Relaxed structures: Ge2ZrSnO6

Biaxial strain was applied to Ge2ZrSnO6 in the (10-10) plane. Positive strain is tensile. The atoms and the rest of the lattice relaxed, so that the only stress is the imposed one.

Ge2ZrSnO6 (R3m), relaxed in PBEsol (GPAW):
{"group": "R3m", "cell": {"a": 5.735, "c": 14.6}, "sites": [["Ge", "3a", 0, 0, 0.1869], ["Ge", "3a", 0, 0, 0.6879], ["O", "9b", 0.031, 0.5155, 0.7634], ["O", "9b", 0.033, 0.5165, 0.2629], ["Sn", "3a", 0, 0, 0.4906], ["Zr", "3a", 0, 0, 0.9879]]}

Ge2ZrSnO6 (R3m), relaxed in LDA (VASP):
{"group": "R3m", "cell": {"a": 5.719, "c": 14.457}, "sites": [["Ge", "3a", 0, 0, 0.1882], ["Ge", "3a", 0, 0, 0.6892], ["O", "9b", 0.0321, 0.5161, 0.7632], ["O", "9b", 0.0344, 0.5172, 0.2626], ["Sn", "3a", 0, 0, 0.49], ["Zr", "3a", 0, 0, 0.9873]]}

Ge2ZrSnO6 (R3m), relaxed in LAK (VASP):
{"group": "R3m", "cell": {"a": 5.796, "c": 14.748}, "sites": [["Ge", "3a", 0, 0, 0.1861], ["Ge", "3a", 0, 0, 0.6866], ["O", "9b", 0.0304, 0.5152, 0.7647], ["O", "9b", 0.0349, 0.5175, 0.263], ["Sn", "3a", 0, 0, 0.4899], ["Zr", "3a", 0, 0, 0.9867]]}

Ge2ZrSnO6 (R3m), -1% biaxial strain in the (10-10) plane, relaxed in PBEsol (GPAW):
{"group": "Cm", "cell": {"a": 10.023, "b": 5.678, "c": 5.87, "beta": 124.84}, "sites": [["Ge", "2a", 0.3101, 0, 0.9331], ["Ge", "2a", 0.3109, 0.5, 0.4362], ["O", "2a", 0.253, 0.5, 0.7097], ["O", "2a", 0.2546, 0, 0.2112], ["O", "4b", 0.4781, 0.2724, 0.7102], ["O", "4b", 0.4783, 0.2258, 0.2118], ["Sn", "2a", 0.0116, 0.5, 0.5303], ["Zr", "2a", 0.0149, 0, 0.0387]]}

Ge2ZrSnO6 (R3m), -1% biaxial strain in the (10-10) plane, relaxed in LDA (VASP):
{"group": "Cm", "cell": {"a": 9.998, "b": 5.661, "c": 5.83, "beta": 125.07}, "sites": [["Ge", "2a", 0.3088, 0, 0.9293], ["Ge", "2a", 0.3095, 0.5, 0.4323], ["O", "2a", 0.2539, 0.5, 0.7105], ["O", "2a", 0.2556, 0, 0.2119], ["O", "4b", 0.478, 0.2732, 0.7109], ["O", "4b", 0.4781, 0.2248, 0.2124], ["Sn", "2a", 0.0122, 0.5, 0.5322], ["Zr", "2a", 0.0155, 0, 0.0405]]}

Ge2ZrSnO6 (R3m), -1% biaxial strain in the (10-10) plane, relaxed in LAK (VASP):
{"group": "Cm", "cell": {"a": 10.126, "b": 5.738, "c": 5.925, "beta": 124.78}, "sites": [["Ge", "2a", 0.3115, 0, 0.9373], ["Ge", "2a", 0.3119, 0.5, 0.4389], ["O", "2a", 0.2513, 0.5, 0.706], ["O", "2a", 0.2553, 0, 0.211], ["O", "4b", 0.4772, 0.2722, 0.7066], ["O", "4b", 0.4777, 0.2243, 0.2115], ["Sn", "2a", 0.0121, 0.5, 0.5319], ["Zr", "2a", 0.0159, 0, 0.042]]}

Ge2ZrSnO6 (R3m), +1% biaxial strain in the (10-10) plane, relaxed in PBEsol (GPAW):
{"group": "Cm", "cell": {"a": 9.846, "b": 5.793, "c": 5.902, "beta": 123.61}, "sites": [["Ge", "2a", 0.1846, 0, 0.5574], ["Ge", "2a", 0.1857, 0.5, 0.0607], ["O", "2a", 0.2473, 0.5, 0.7886], ["O", "2a", 0.2489, 0, 0.2903], ["O", "4b", 0.0206, 0.226, 0.291], ["O", "4b", 0.0207, 0.2752, 0.7893], ["Sn", "2a", 0.4926, 0, 0.4734], ["Zr", "2a", 0.4904, 0.5, 0.9656]]}

Ge2ZrSnO6 (R3m), +1% biaxial strain in the (10-10) plane, relaxed in LDA (VASP):
{"group": "Cm", "cell": {"a": 9.814, "b": 5.776, "c": 5.854, "beta": 123.74}, "sites": [["Ge", "2a", 0.1859, 0, 0.5614], ["Ge", "2a", 0.1869, 0.5, 0.0645], ["O", "2a", 0.2465, 0.5, 0.7878], ["O", "2a", 0.2482, 0, 0.2895], ["O", "4b", 0.0206, 0.2251, 0.2902], ["O", "4b", 0.0207, 0.2763, 0.7884], ["Sn", "2a", 0.4921, 0, 0.472], ["Zr", "2a", 0.49, 0.5, 0.9643]]}

Ge2ZrSnO6 (R3m), +1% biaxial strain in the (10-10) plane, relaxed in LAK (VASP):
{"group": "Cm", "cell": {"a": 9.955, "b": 5.854, "c": 5.97, "beta": 123.72}, "sites": [["Ge", "2a", 0.184, 0, 0.5553], ["Ge", "2a", 0.1845, 0.5, 0.0567], ["O", "2a", 0.2462, 0.5, 0.7889], ["O", "2a", 0.2503, 0, 0.2942], ["O", "4b", 0.0212, 0.2766, 0.7894], ["O", "4b", 0.0219, 0.2266, 0.2949], ["Sn", "2a", 0.4919, 0, 0.4712], ["Zr", "2a", 0.4891, 0.5, 0.9617]]}

Ge2ZrSnO6 (R3m), +2% biaxial strain in the (10-10) plane, relaxed in PBEsol (GPAW):
{"group": "Cm", "cell": {"a": 9.761, "b": 5.85, "c": 5.918, "beta": 122.99}, "sites": [["Ge", "2a", 0.1824, 0, 0.5542], ["Ge", "2a", 0.1833, 0.5, 0.0576], ["O", "2a", 0.2482, 0.5, 0.7886], ["O", "2a", 0.2499, 0, 0.2904], ["O", "4b", 0.0202, 0.2253, 0.2917], ["O", "4b", 0.0203, 0.2756, 0.7901], ["Sn", "2a", 0.4947, 0, 0.4749], ["Zr", "2a", 0.4927, 0.5, 0.9673]]}

Ge2ZrSnO6 (R3m), +2% biaxial strain in the (10-10) plane, relaxed in LDA (VASP):
{"group": "Cm", "cell": {"a": 9.725, "b": 5.833, "c": 5.867, "beta": 123.08}, "sites": [["Ge", "2a", 0.1835, 0, 0.5581], ["Ge", "2a", 0.1845, 0.5, 0.0614], ["O", "2a", 0.2475, 0.5, 0.7878], ["O", "2a", 0.2492, 0, 0.2895], ["O", "4b", 0.0202, 0.2244, 0.2909], ["O", "4b", 0.0202, 0.2768, 0.789], ["Sn", "2a", 0.4942, 0, 0.4738], ["Zr", "2a", 0.4924, 0.5, 0.9662]]}

Ge2ZrSnO6 (R3m), +2% biaxial strain in the (10-10) plane, relaxed in LAK (VASP):
{"group": "Cm", "cell": {"a": 9.874, "b": 5.912, "c": 5.994, "beta": 123.22}, "sites": [["Ge", "2a", 0.1818, 0, 0.5523], ["Ge", "2a", 0.1822, 0.5, 0.0537], ["O", "2a", 0.247, 0.5, 0.7888], ["O", "2a", 0.2511, 0, 0.2945], ["O", "4b", 0.0208, 0.2768, 0.7902], ["O", "4b", 0.0216, 0.2262, 0.2957], ["Sn", "2a", 0.4938, 0, 0.4724], ["Zr", "2a", 0.4914, 0.5, 0.9631]]}

Ge2ZrSnO6 (R3m), +2% biaxial strain in the (10-10) plane, other dimensions held, relaxed in PBEsol (GPAW):
{"group": "Cm", "cell": {"a": 9.934, "b": 5.85, "c": 5.967, "beta": 123.7}, "sites": [["Ge", "2a", 0.1833, 0, 0.5537], ["Ge", "2a", 0.1843, 0.5, 0.0562], ["O", "2a", 0.2479, 0.5, 0.79], ["O", "2a", 0.2492, 0, 0.2914], ["O", "4b", 0.0209, 0.2261, 0.2919], ["O", "4b", 0.021, 0.2746, 0.7907], ["Sn", "2a", 0.4929, 0, 0.4737], ["Zr", "2a", 0.4909, 0.5, 0.9665]]}

Ge2ZrSnO6 (R3m), +2% biaxial strain in the (10-10) plane, other dimensions held, relaxed in LDA (VASP):
{"group": "Cm", "cell": {"a": 9.905, "b": 5.833, "c": 5.922, "beta": 123.89}, "sites": [["Ge", "2a", 0.1845, 0, 0.5574], ["Ge", "2a", 0.1856, 0.5, 0.06], ["O", "2a", 0.247, 0.5, 0.7893], ["O", "2a", 0.2484, 0, 0.2906], ["O", "4b", 0.0208, 0.2254, 0.291], ["O", "4b", 0.021, 0.2756, 0.7896], ["Sn", "2a", 0.4925, 0, 0.4729], ["Zr", "2a", 0.4906, 0.5, 0.9654]]}

Ge2ZrSnO6 (R3m), +2% biaxial strain in the (10-10) plane, other dimensions held, relaxed in LAK (VASP):
{"group": "Cm", "cell": {"a": 10.04, "b": 5.912, "c": 6.029, "beta": 123.72}, "sites": [["Ge", "2a", 0.1828, 0, 0.552], ["Ge", "2a", 0.183, 0.5, 0.0527], ["O", "2a", 0.2468, 0.5, 0.7899], ["O", "2a", 0.2507, 0, 0.2951], ["O", "4b", 0.0215, 0.2761, 0.7907], ["O", "4b", 0.0223, 0.2268, 0.296], ["Sn", "2a", 0.4921, 0, 0.4714], ["Zr", "2a", 0.4894, 0.5, 0.9621]]}
